HfSi2CGe2 (Imm2)

This crystal was derived from SnSi2CGe2 (Imm2; itself made from SiGe by substitution) by replacing Sn by Hf.

The geometry is from PBEsol (Quantum ESPRESSO, 60 Ry cutoff) under symmetry constraints. Values from the machine-learned potential PET-OMat-S follow a separate relaxation.

Computing times, on virtual CPUs of a shared server
Method | k-points | One run
PBEsol (Quantum ESPRESSO) | 10×10×10 | 3.8 min on 8 CPUs
PET-OMat-S | n/a | under 1 s on 1 CPU
One run is the wall time to compute the 6-atom cell from scratch, at fixed geometry with those k-points, plus any analysis of its bands, orbitals and charges, which differs between methods.

The cell's proportions changed by 26% as it relaxed. The density of states is a broadened average over interpolated bands, and can be 20% or more from the value at the Fermi level itself. The formation energy's elemental references include diamond-cubic C.

The crystal is orthorhombic (Imm2). Its primitive cell in POSCAR format:
HfSi2CGe2
1.0
0 -3.1355 0
-3.8844 0 0
1.9422 -1.5678 -9.0153
C Si Ge Hf
1 2 2 1
Direct
0.9081 0.5919 0.1838
0.355 0.645 0.2899
0.666 0.334 0.668
0.2712 0.2288 0.4575
0.5894 0.9106 0.8213
0.9603 0.0397 0.0795

At 0 K, PET-OMat-S finds no imaginary vibration in a supercell of 48 atoms. In PBEsol it is unstable against its elements.

Method | Formation energy (eV/atom) | Volume per atom (Å³) | Bulk modulus (GPa) | Density of states at E_F (states/eV per atom)
PBEsol | 0.119 | 18.30 | n/a | 0.36
PET-OMat-S | 0.126 | 18.70 | 93 | n/a

It has no band gap in PBEsol.